Relaxed structures: MnCoSn2O6

Biaxial strain was applied to MnCoSn2O6 in the (0001) plane. Positive strain is tensile. The atoms and the rest of the lattice relaxed, so that the only stress is the imposed one.

MnCoSn2O6 (R3), -3% biaxial strain in the (0001) plane, spin-polarized, not the ground state, relaxed in PBE (VASP):
{"group": "R3", "cell": {"a": 5.227, "c": 14.71}, "sites": [["Co", "3a", 0, 0, 0.1448], ["Mn", "3a", 0, 0, 0.6382], ["O", "9b", 0.0291, 0.3588, 0.42], ["O", "9b", 0.0415, 0.6802, 0.9184], ["Sn", "3a", 0, 0, 0.3527], ["Sn", "3a", 0, 0, 0.8492]]}

MnCoSn2O6 (R3), -1.5% biaxial strain in the (0001) plane, spin-polarized, not the ground state, relaxed in PBE (VASP):
{"group": "R3", "cell": {"a": 5.308, "c": 14.468}, "sites": [["Co", "3a", 0, 0, 0.143], ["Mn", "3a", 0, 0, 0.6358], ["O", "9b", 0.0307, 0.3586, 0.4204], ["O", "9b", 0.043, 0.6813, 0.9187], ["Sn", "3a", 0, 0, 0.3537], ["Sn", "3a", 0, 0, 0.8502]]}

MnCoSn2O6 (R3), +1.5% biaxial strain in the (0001) plane, spin-polarized, not the ground state, relaxed in PBE (VASP):
{"group": "R3", "cell": {"a": 5.47, "c": 14.022}, "sites": [["Co", "3a", 0, 0, 0.8544], ["Mn", "3a", 0, 0, 0.3668], ["O", "9b", 0.0056, 0.3072, 0.2468], ["O", "9b", 0.0141, 0.7104, 0.7486], ["Sn", "3a", 0, 0, 0.1482], ["Sn", "3a", 0, 0, 0.6446]]}

MnCoSn2O6 (R3), +3% biaxial strain in the (0001) plane, spin-polarized, not the ground state, relaxed in PBE (VASP):
{"group": "R3", "cell": {"a": 5.55, "c": 13.828}, "sites": [["Co", "3a", 0, 0, 0.8605], ["Mn", "3a", 0, 0, 0.3697], ["O", "9b", 0.0093, 0.3093, 0.2455], ["O", "9b", 0.016, 0.7115, 0.7475], ["Sn", "3a", 0, 0, 0.1472], ["Sn", "3a", 0, 0, 0.6439]]}

MnCoSn2O6 (R3), +3% biaxial strain in the (0001) plane, other dimensions held, spin-polarized, not the ground state, relaxed in PBE (VASP):
{"group": "R3", "cell": {"a": 5.55, "c": 14.24}, "sites": [["Co", "3a", 0, 0, 0.859], ["Mn", "3a", 0, 0, 0.3675], ["O", "9b", 0.0097, 0.3095, 0.2456], ["O", "9b", 0.0162, 0.7112, 0.7477], ["Sn", "3a", 0, 0, 0.1484], ["Sn", "3a", 0, 0, 0.6451]]}
